Crystal record: V2RhC (R-3m)

The starting structure is a calculated one from the Alexandria database (agm001954573).

Method
Structure relaxed by r2SCAN in our DFT code. Relaxed separately: PBEsol (our DFT code).

Computing times, on virtual CPUs of a shared AMD EPYC server
Method | k-points | One run
r2SCAN (our DFT code) | 14×14×14 | 52 s on 1 CPU
PBEsol (our DFT code) | 14×14×14 | 38 s on 1 CPU
mBEEF (VASP) | 14×14×14 | not given
r2SCAN+SOC (our DFT code) | 14×14×14 | 97 s on 1 CPU
HSE06 (our DFT code) | 11×11×11 | 38 s on 6 CPUs
HISS (our DFT code) | 11×11×11 | 37 s on 6 CPUs
RPA@r2SCAN (VASP) | n/a | not given
PBEsol+DMFT (w2dynamics) | 18×18×18 | not given
One run is the wall time to compute the 4-atom cell from scratch, at fixed geometry with those k-points, plus any analysis of its bands, orbitals and charges, which differs between methods. The RPA's time for a cell covers about twenty starts of its program, on the primitive cell and several k-meshes, which count as one run. DMFT's k-points and times are for primitive cells, which can have fewer atoms, and one run covers its bands and all the iterations of its loop.

The formation energy's elemental references include diamond-cubic C. The plasma energy is the unscreened one, from the bands' slopes on the Fermi surface, which was sampled on a fine grid of its own, and not on the k-mesh. It is not the plasmon's energy, which is shifted by transitions between bands. Among metals that have been measured, Drude fits to optical data mostly come within 10% of such values for simple and noble metals. They are up to about 40% lower for transition metals and their compounds, and lower still for strongly correlated ones. The mean over directions is a root mean square, and can be far from the value in any one direction: here the values in the basal plane and along c differ by a factor of up to 2.2. The resistivity is only the part that phonons cause in a perfect, ordered crystal, by the Boltzmann equation with harmonic phonons and no thermal expansion. In tests, half of 74 compounds measured 1.1 to 2 times r2SCAN's value, or 1.2 to 2.1 times PBEsol's, in part from their defects. A quarter measured more, carbides often several times as much, and a few about a third less than was computed. The mean over directions is the inverse of the mean conductivity, and is near a polycrystal's value.

Properties
Formation energy (eV/atom): r2SCAN gives −0.566, PBEsol gives −0.531
Volume per atom (Å³): r2SCAN gives 11.38, PBEsol gives 11.19
Resistivity from phonons at 300 K (mean over directions), in μΩ cm: r2SCAN gives 25.3, PBEsol gives 22.4
Drude plasma energy (mean over directions), in eV: r2SCAN gives 5.19, PBEsol gives 5.20

It has no band gap in r2SCAN, and the states at the Fermi level are mainly V d and Rh d. It has none in HSE06 or HISS either. Dynamical mean-field theory (PBEsol+DMFT in w2dynamics; U = 4.5 eV and J = 0.67 eV on Rh d; U = 4.9 eV and J = 0.64 eV on V d) describes the paramagnet at 600 K. Such results depend on U and J. The paramagnet is a Fermi liquid. It has a mass enhancement of 1.2 and no large unscreened d moment.

Stability
At 0 K, r2SCAN finds no imaginary vibration in a supercell of 500 atoms. The RPA's numerical error is about 5 meV per atom in a crystal with a clear gap and 15 in one without, or at times three times that, so it doesn't resolve smaller differences. In RPA@r2SCAN (VASP), at the r2SCAN geometry, this crystal's formation energy from the elements is −0.486 eV/atom.

Structure
The crystal is trigonal (R-3m). Its primitive cell in POSCAR format:
V2RhC
1.0
1.4241 2.4666 0
-1.4241 2.4666 0
0 -1.6444 6.4824
C V Rh
1 2 1
Direct
0.5 0.5 0.5
0.2248 0.2248 0.6744
0.7752 0.7752 0.3256
0 0 0